Relaxed structures: BN

Biaxial strain was applied to BN in the (10-10) plane. Positive strain is tensile. The atoms and the rest of the lattice relaxed, so that the only stress is the imposed one.

BN (P63mc), -1% biaxial strain in the (10-10) plane, relaxed in PBE:
{"group": "Cmc2_1", "cell": {"a": 2.529, "b": 4.434, "c": 4.182}, "sites": [["B", "4a", 0, 0.3333, 0.5002], ["N", "4a", 0, 0.3339, 0.8748]]}

BN (P63mc), +1% biaxial strain in the (10-10) plane, relaxed in PBE:
{"group": "Cmc2_1", "cell": {"a": 2.58, "b": 4.416, "c": 4.267}, "sites": [["B", "4a", 0, 0.3335, 0.9999], ["N", "4a", 0, 0.3328, 0.6251]]}

BN (P63mc), +2% biaxial strain in the (10-10) plane, relaxed in PBE:
{"group": "Cmc2_1", "cell": {"a": 2.606, "b": 4.407, "c": 4.309}, "sites": [["B", "4a", 0, 0.3336, 0.0001], ["N", "4a", 0, 0.3324, 0.6249]]}

BN (P63mc), +2% biaxial strain in the (10-10) plane, other dimensions held, relaxed in PBE:
{"group": "Cmc2_1", "cell": {"a": 2.606, "b": 4.425, "c": 4.309}, "sites": [["B", "4a", 0, 0.3336, 0.0001], ["N", "4a", 0, 0.3326, 0.6249]]}
